Relaxed structures: Ba3ZrTi2O9

Shear strain was applied to Ba3ZrTi2O9 between [100] and [001]. The strain is the decrease of the right angle between them, in hundredths of a radian. Only the atoms relaxed in the strained cells.

Ba3ZrTi2O9 (P4/mmm), +1.5% shear strain between [100] and [001], relaxed in PBEsol:
{"group": "P2/m", "cell": {"a": 4.058, "b": 4.057, "c": 12.074, "beta": 90.86}, "sites": [["Ba", "1h", 0.5, 0.5, 0.5], ["Ba", "2n", 0.4993, 0.5, 0.1765], ["O", "1b", 0, 0.5, 0], ["O", "1c", 0, 0, 0.5], ["O", "1d", 0.5, 0, 0], ["O", "2m", 0.0017, 0, 0.823], ["O", "2m", 0.4996, 0, 0.3372], ["O", "2n", 0.0005, 0.5, 0.6628], ["Ti", "2m", 0.0005, 0, 0.6627], ["Zr", "1a", 0, 0, 0]]}

Ba3ZrTi2O9 (P4/mmm), +3% shear strain between [100] and [001], relaxed in PBEsol:
{"group": "P2/m", "cell": {"a": 4.058, "b": 4.057, "c": 12.075, "beta": 91.72}, "sites": [["Ba", "1h", 0.5, 0.5, 0.5], ["Ba", "2n", 0.4987, 0.5, 0.1765], ["O", "1b", 0, 0.5, 0], ["O", "1c", 0, 0, 0.5], ["O", "1d", 0.5, 0, 0], ["O", "2m", 0.0033, 0, 0.823], ["O", "2m", 0.4993, 0, 0.3372], ["O", "2n", 0.0009, 0.5, 0.6628], ["Ti", "2m", 0.001, 0, 0.6627], ["Zr", "1a", 0, 0, 0]]}

Ba3ZrTi2O9 (P4/mmm), +4.5% shear strain between [100] and [001], relaxed in PBEsol:
{"group": "P2/m", "cell": {"a": 4.058, "b": 4.057, "c": 12.076, "beta": 92.58}, "sites": [["Ba", "1h", 0.5, 0.5, 0.5], ["Ba", "2n", 0.498, 0.5, 0.1765], ["O", "1b", 0, 0.5, 0], ["O", "1c", 0, 0, 0.5], ["O", "1d", 0.5, 0, 0], ["O", "2m", 0.005, 0, 0.823], ["O", "2m", 0.499, 0, 0.3372], ["O", "2n", 0.0014, 0.5, 0.6628], ["Ti", "2m", 0.0016, 0, 0.6627], ["Zr", "1a", 0, 0, 0]]}
